Crystal record: Cs2PtI4 (P4/mmm)

This crystal was built from Cs2PtCl4 (Cmcm) by replacing Cl by I.

Our DFT code relaxed the cell in PBEsol, with our DFT code's soft PAW datasets, plane waves to 420 eV, Gaussian smearing of 0.02 eV. That geometry also served for the hybrid HSE06@PBE (GPAW). A copy was also relaxed with the machine-learned potential PET-OMat-S.

Computing times, on virtual CPUs of a shared Intel Xeon (Granite Rapids) server
Method | k-points | One run
PBEsol (our DFT code) | 4×4×6 | 98 s on 1 CPU
HSE06@PBE (GPAW) | 2×2×3 | not given
PET-OMat-S | n/a | under 1 s on 1 CPU
One run is the wall time to compute the 7-atom cell from scratch, at fixed geometry with those k-points, plus any analysis of its bands, orbitals and charges, which differs between methods.

Spin-orbit coupling is left out of the properties listed below, though the crystal holds I and Pt. The formation energy's elemental references include the I2 molecule.

Tetragonal, P4/mmm (No. 123), with a = 8.111 Å, c = 5.170 Å
I 4j (0.227, 0.227, 0)
Cs 2e (0, 1/2, 1/2)
Pt 1a (0, 0, 0)

Cs has 8 I at 3.87 Å; Pt has 4 I at 2.61 Å.

At 0 K, PBEsol finds no imaginary vibration at the zone centre.

Property | Method and value
Band gap (eV) | PBEsol gives 1.45, HSE06@PBE gives 2.35
Formation energy (eV/atom) | PBEsol gives −1.125, PET-OMat-S gives −1.098
Volume per atom (Å³) | PBEsol gives 48.59, PET-OMat-S gives 53.99
Mean static permittivity | PBEsol gives 5.7
Bulk modulus (GPa) | PBEsol gives 8, PET-OMat-S gives 6
Harmonic-mean electron mass (m_e) | PBEsol gives 0.641
Mean electronic permittivity | PBEsol gives 3.42
Shear modulus (GPa) | PBEsol gives 5, PET-OMat-S gives 4
Debye temperature from elasticity (K) | PBEsol gives 93, PET-OMat-S gives 83

In PBEsol the gap is direct; the valence edge is mainly I p and Pt d; the conduction edge is mainly I p and Pt d.